Relaxed structures: Ti2O3

In Ti2O3, one Ti atom in 16 was replaced by Li or Sc. All runs used one cell of 40 atoms, in which the atoms and the lattice relaxed.

Ti2O3 (R-3c), relaxed in BEEF-vdW (VASP):
{"group": "R-3c", "cell": {"a": 5.131, "c": 14.005}, "sites": [["O", "18e", 0, 0.3131, 0.75], ["Ti", "12c", 0, 0, 0.1547]]}

Li substituting for Ti in Ti2O3 (R-3c), 1 in 16, relaxed in r2SCAN (our DFT code):
{"group": "R3", "cell": {"a": 10.134, "c": 13.797}, "sites": [["Li", "3a", 0, 0, 0.3631], ["O", "9b", 0.0006, 0.3439, 0.25], ["O", "9b", 0.0011, 0.1573, 0.7504], ["O", "9b", 0.01, 0.8329, 0.5831], ["O", "9b", 0.0106, 0.6748, 0.0818], ["O", "9b", 0.0116, 0.1753, 0.0836], ["O", "9b", 0.158, 0.4815, 0.0834], ["O", "9b", 0.1589, 0.1566, 0.2462], ["O", "9b", 0.1655, 0.6749, 0.5834], ["Ti", "3a", 0, 0, 0.1579], ["Ti", "3a", 0, 0, 0.6553], ["Ti", "3a", 0, 0, 0.8466], ["Ti", "9b", 0.0006, 0.5017, 0.845], ["Ti", "9b", 0.003, 0.4991, 0.1531], ["Ti", "9b", 0.1675, 0.8324, 0.6785], ["Ti", "9b", 0.1698, 0.3405, 0.9871]]}

Li substituting for Ti in Ti2O3 (R-3c), 1 in 16, relaxed in PBEsol (our DFT code):
{"group": "R3", "cell": {"a": 10.057, "c": 13.828}, "sites": [["Li", "3a", 0, 0, 0.361], ["O", "9b", 0.0008, 0.345, 0.25], ["O", "9b", 0.0011, 0.1564, 0.7504], ["O", "9b", 0.0112, 0.833, 0.5831], ["O", "9b", 0.0115, 0.6758, 0.082], ["O", "9b", 0.0123, 0.1765, 0.0839], ["O", "9b", 0.1579, 0.4809, 0.083], ["O", "9b", 0.1591, 0.1562, 0.2466], ["O", "9b", 0.166, 0.676, 0.5835], ["Ti", "3a", 0, 0, 0.1574], ["Ti", "3a", 0, 0, 0.6544], ["Ti", "3a", 0, 0, 0.8474], ["Ti", "9b", 0.0006, 0.5017, 0.8458], ["Ti", "9b", 0.0033, 0.4992, 0.1524], ["Ti", "9b", 0.1675, 0.3352, 0.6795], ["Ti", "9b", 0.1693, 0.3396, 0.9864]]}

Li substituting for Ti in Ti2O3 (R-3c), 1 in 16, relaxed in BEEF-vdW (VASP):
{"group": "R3", "cell": {"a": 10.227, "c": 13.981}, "sites": [["Li", "3a", 0, 0, 0.3641], ["O", "9b", 0.0007, 0.3444, 0.2499], ["O", "9b", 0.0009, 0.1568, 0.7503], ["O", "9b", 0.0108, 0.8331, 0.5829], ["O", "9b", 0.0108, 0.675, 0.0818], ["O", "9b", 0.0118, 0.1761, 0.0838], ["O", "9b", 0.1585, 0.4815, 0.0834], ["O", "9b", 0.1593, 0.1568, 0.2462], ["O", "9b", 0.1658, 0.6754, 0.5836], ["Ti", "3a", 0, 0, 0.1573], ["Ti", "3a", 0, 0, 0.6542], ["Ti", "3a", 0, 0, 0.8479], ["Ti", "9b", 0.0007, 0.5018, 0.8459], ["Ti", "9b", 0.0035, 0.4991, 0.1519], ["Ti", "9b", 0.1676, 0.3354, 0.6796], ["Ti", "9b", 0.1699, 0.3405, 0.9862]]}

Li substituting for Ti in Ti2O3 (R-3c), 1 in 16, relaxed in r2SCAN+rVV10 (our DFT code):
{"group": "R3", "cell": {"a": 10.112, "c": 13.752}, "sites": [["Li", "3a", 0, 0, 0.3626], ["O", "9b", 0.0006, 0.3439, 0.25], ["O", "9b", 0.001, 0.1574, 0.7504], ["O", "9b", 0.0099, 0.8328, 0.5831], ["O", "9b", 0.0105, 0.6748, 0.0819], ["O", "9b", 0.0116, 0.1753, 0.0836], ["O", "9b", 0.1584, 0.4822, 0.0832], ["O", "9b", 0.1587, 0.1566, 0.2464], ["O", "9b", 0.1653, 0.6747, 0.5833], ["Ti", "3a", 0, 0, 0.1578], ["Ti", "3a", 0, 0, 0.6552], ["Ti", "3a", 0, 0, 0.8468], ["Ti", "9b", 0.0004, 0.5014, 0.8451], ["Ti", "9b", 0.0031, 0.4992, 0.153], ["Ti", "9b", 0.1675, 0.8323, 0.6787], ["Ti", "9b", 0.1699, 0.3407, 0.987]]}

Li substituting for Ti in Ti2O3 (R-3c), 1 in 16, relaxed in HSE06 (our DFT code):
{"group": "R3", "cell": {"a": 10.209, "c": 13.543}, "sites": [["Li", "3a", 0, 0, 0.3704], ["O", "9b", 0.0017, 0.1585, 0.7499], ["O", "9b", 0.0084, 0.3334, 0.5838], ["O", "9b", 0.0085, 0.8327, 0.5831], ["O", "9b", 0.0103, 0.6731, 0.0812], ["O", "9b", 0.0113, 0.1726, 0.0829], ["O", "9b", 0.1566, 0.1549, 0.2444], ["O", "9b", 0.1568, 0.4817, 0.0845], ["O", "9b", 0.1646, 0.673, 0.5825], ["Ti", "3a", 0, 0, 0.1627], ["Ti", "3a", 0, 0, 0.6594], ["Ti", "3a", 0, 0, 0.8417], ["Ti", "9b", 0.0007, 0.5016, 0.8407], ["Ti", "9b", 0.0011, 0.4982, 0.1577], ["Ti", "9b", 0.1672, 0.8316, 0.6735], ["Ti", "9b", 0.1705, 0.3417, 0.9911]]}

Sc substituting for Ti in Ti2O3 (R-3c), 1 in 16, relaxed in r2SCAN (our DFT code):
{"group": "R3", "cell": {"a": 10.206, "c": 13.825}, "sites": [["O", "9b", 0.0006, 0.1569, 0.7498], ["O", "9b", 0.0007, 0.3432, 0.25], ["O", "9b", 0.009, 0.1747, 0.0827], ["O", "9b", 0.0096, 0.8332, 0.5828], ["O", "9b", 0.0107, 0.676, 0.0829], ["O", "9b", 0.1586, 0.4813, 0.0849], ["O", "9b", 0.1587, 0.1536, 0.2488], ["O", "9b", 0.1681, 0.677, 0.5832], ["Sc", "3a", 0, 0, 0.3531], ["Ti", "3a", 0, 0, 0.1525], ["Ti", "3a", 0, 0, 0.6551], ["Ti", "3a", 0, 0, 0.8431], ["Ti", "9b", 0.0004, 0.5007, 0.3442], ["Ti", "9b", 0.0041, 0.5012, 0.6549], ["Ti", "9b", 0.0044, 0.504, 0.8452], ["Ti", "9b", 0.1667, 0.3345, 0.4893]]}

Sc substituting for Ti in Ti2O3 (R-3c), 1 in 16, relaxed in PBEsol (our DFT code):
{"group": "R3", "cell": {"a": 10.111, "c": 13.894}, "sites": [["O", "9b", 0.0006, 0.1557, 0.7497], ["O", "9b", 0.0012, 0.3447, 0.25], ["O", "9b", 0.01, 0.1763, 0.0836], ["O", "9b", 0.011, 0.8332, 0.5828], ["O", "9b", 0.012, 0.677, 0.0827], ["O", "9b", 0.1583, 0.48, 0.0844], ["O", "9b", 0.1594, 0.1534, 0.2487], ["O", "9b", 0.1686, 0.6785, 0.5834], ["Sc", "3a", 0, 0, 0.3526], ["Ti", "3a", 0, 0, 0.153], ["Ti", "3a", 0, 0, 0.6538], ["Ti", "3a", 0, 0, 0.8442], ["Ti", "9b", 0.0002, 0.5003, 0.3455], ["Ti", "9b", 0.0038, 0.5039, 0.8462], ["Ti", "9b", 0.0052, 0.5015, 0.6539], ["Ti", "9b", 0.1668, 0.3345, 0.488]]}

Sc substituting for Ti in Ti2O3 (R-3c), 1 in 16, relaxed in BEEF-vdW (VASP):
{"group": "R3", "cell": {"a": 10.29, "c": 14.036}, "sites": [["O", "9b", 0.0006, 0.1563, 0.7497], ["O", "9b", 0.0007, 0.3438, 0.2499], ["O", "9b", 0.0096, 0.1755, 0.0831], ["O", "9b", 0.0103, 0.8332, 0.5828], ["O", "9b", 0.0113, 0.6766, 0.0829], ["O", "9b", 0.1588, 0.481, 0.0848], ["O", "9b", 0.159, 0.1538, 0.249], ["O", "9b", 0.1682, 0.6776, 0.5832], ["Sc", "3a", 0, 0, 0.3532], ["Ti", "3a", 0, 0, 0.1522], ["Ti", "3a", 0, 0, 0.6537], ["Ti", "3a", 0, 0, 0.8441], ["Ti", "9b", 0.0003, 0.5005, 0.3453], ["Ti", "9b", 0.004, 0.504, 0.8464], ["Ti", "9b", 0.0049, 0.5014, 0.6538], ["Ti", "9b", 0.1668, 0.3347, 0.488]]}

Sc substituting for Ti in Ti2O3 (R-3c), 1 in 16, relaxed in r2SCAN+rVV10 (our DFT code):
{"group": "R3", "cell": {"a": 10.187, "c": 13.777}, "sites": [["O", "9b", 0.0005, 0.1569, 0.7498], ["O", "9b", 0.0006, 0.3431, 0.25], ["O", "9b", 0.0089, 0.1748, 0.0827], ["O", "9b", 0.0096, 0.8333, 0.5828], ["O", "9b", 0.0104, 0.6758, 0.0829], ["O", "9b", 0.1585, 0.4814, 0.0848], ["O", "9b", 0.1589, 0.1538, 0.2488], ["O", "9b", 0.1683, 0.677, 0.5833], ["Sc", "3a", 0, 0, 0.3531], ["Ti", "3a", 0, 0, 0.1525], ["Ti", "3a", 0, 0, 0.6548], ["Ti", "3a", 0, 0, 0.8434], ["Ti", "9b", 0.0003, 0.5005, 0.3444], ["Ti", "9b", 0.004, 0.5012, 0.6548], ["Ti", "9b", 0.0044, 0.504, 0.8453], ["Ti", "9b", 0.1667, 0.3345, 0.4891]]}

Sc substituting for Ti in Ti2O3 (R-3c), 1 in 16, relaxed in HSE06 (our DFT code):
{"group": "R3", "cell": {"a": 10.326, "c": 13.494}, "sites": [["O", "9b", 0.0006, 0.1572, 0.7499], ["O", "9b", 0.0082, 0.1719, 0.0814], ["O", "9b", 0.0086, 0.8329, 0.5827], ["O", "9b", 0.0089, 0.3336, 0.5839], ["O", "9b", 0.0097, 0.675, 0.0828], ["O", "9b", 0.156, 0.152, 0.2482], ["O", "9b", 0.1596, 0.4829, 0.0861], ["O", "9b", 0.167, 0.6757, 0.5831], ["Sc", "3a", 0, 0, 0.3548], ["Ti", "3a", 0, 0, 0.1525], ["Ti", "3a", 0, 0, 0.6594], ["Ti", "3a", 0, 0, 0.8396], ["Ti", "9b", 0.0011, 0.5013, 0.3399], ["Ti", "9b", 0.0019, 0.5006, 0.6588], ["Ti", "9b", 0.0057, 0.5045, 0.8409], ["Ti", "9b", 0.1665, 0.3345, 0.4937]]}
